Computed properties of La2Rh (P-3m1)

La2Rh was built from La2Ir (P-3m1) by replacing Ir by Rh.

The geometry is from r2SCAN (our DFT code, 500 eV cutoff) under symmetry constraints. Values from the hybrid HSE06 (our DFT code) follow a separate relaxation.

Computing times, on virtual CPUs of a shared AMD EPYC server
Method | k-points | One run
r2SCAN (our DFT code) | 11×11×6 | 33 s on 1 CPU
SCAN (VASP) | 11×11×6 | not given
HSE06 (our DFT code) | 9×9×5 | 34 s on 4 CPUs
One run is the wall time to compute the 3-atom cell from scratch, at fixed geometry with those k-points, plus any analysis of its bands, orbitals and charges, which differs between methods.

The plasma energy is the unscreened one, from the bands' slopes on the Fermi surface, which was sampled on a fine grid of its own, and not on the k-mesh. It is not the plasmon's energy, which is shifted by transitions between bands. Among metals that have been measured, Drude fits to optical data mostly come within 10% of such values for simple and noble metals. They are up to about 40% lower for transition metals and their compounds, and lower still for strongly correlated ones. The mean over directions is a root mean square. The resistivity is only the part that phonons cause in a perfect, ordered crystal, by the Boltzmann equation with harmonic phonons and no thermal expansion. In tests, half of 74 compounds measured 1.1 to 2 times r2SCAN's value, or 1.2 to 2.1 times PBEsol's, in part from their defects. A quarter measured more, carbides often several times as much, and a few about a third less than was computed. With a mean free path under about 3 nm a real metal's resistivity begins to saturate. That is left out, and may be why PBEsol puts titanium's and vanadium's about 25% high. Vanadium's is 60% high in r2SCAN, which makes its coupling too strong. The mean over directions is the inverse of the mean conductivity, and is near a polycrystal's value. HSE06 tends to make a metal's bands too wide and its moments too large, so a GGA is often nearer to measurement.

The crystal is trigonal (P-3m1). Its primitive cell in POSCAR format:
La2Rh
1.0
4.1879 0 0
-2.094 3.6269 0
0 0 6.7576
La Rh
2 1
Direct
0.3333 0.6667 0.2263
0.6667 0.3333 0.7737
0 0 0

Method | Formation energy (eV/atom) | Volume per atom (Å³) | Resistivity from phonons at 300 K (mean over directions), in μΩ cm | Drude plasma energy (mean over directions), in eV
r2SCAN | −0.578 | 34.21 | 70.1 | 3.77
HSE06 | −0.673 | 34.87 | n/a | n/a

It has no band gap in r2SCAN, and the states at the Fermi level are mainly La d. It has none in HSE06 either.

At 0 K, r2SCAN finds no imaginary vibration in a supercell of 96 atoms.